Relaxed structures: TiFeO3

Biaxial strain was applied to TiFeO3 in the (0001) plane. Positive strain is tensile. The atoms and the rest of the lattice relaxed, so that the only stress is the imposed one.

TiFeO3 (R-3), +1% biaxial strain in the (0001) plane, spin-polarized, relaxed in PBE (GPAW):
{"group": "R-3", "cell": {"a": 5.141, "c": 13.96}, "sites": [["Fe", "6c", 0, 0, 0.148], ["O", "18f", 0.0157, 0.3655, 0.9203], ["Ti", "6c", 0, 0, 0.3522]]}

TiFeO3 (R-3), +2% biaxial strain in the (0001) plane, spin-polarized, relaxed in PBE (GPAW):
{"group": "R-3", "cell": {"a": 5.192, "c": 13.818}, "sites": [["Fe", "6c", 0, 0, 0.1472], ["O", "18f", 0.0152, 0.6494, 0.9202], ["Ti", "6c", 0, 0, 0.3523]]}

TiFeO3 (R-3), +3% biaxial strain in the (0001) plane, spin-polarized, relaxed in PBE (GPAW):
{"group": "R-3", "cell": {"a": 5.243, "c": 13.674}, "sites": [["Fe", "6c", 0, 0, 0.1464], ["O", "18f", 0.0146, 0.6487, 0.9201], ["Ti", "6c", 0, 0, 0.3523]]}

TiFeO3 (R-3), +3% biaxial strain in the (0001) plane, other dimensions held, spin-polarized, relaxed in PBE (GPAW):
{"group": "R-3", "cell": {"a": 5.243, "c": 14.101}, "sites": [["Fe", "6c", 0, 0, 0.1483], ["O", "18f", 0.0143, 0.6468, 0.9208], ["Ti", "6c", 0, 0, 0.3531]]}
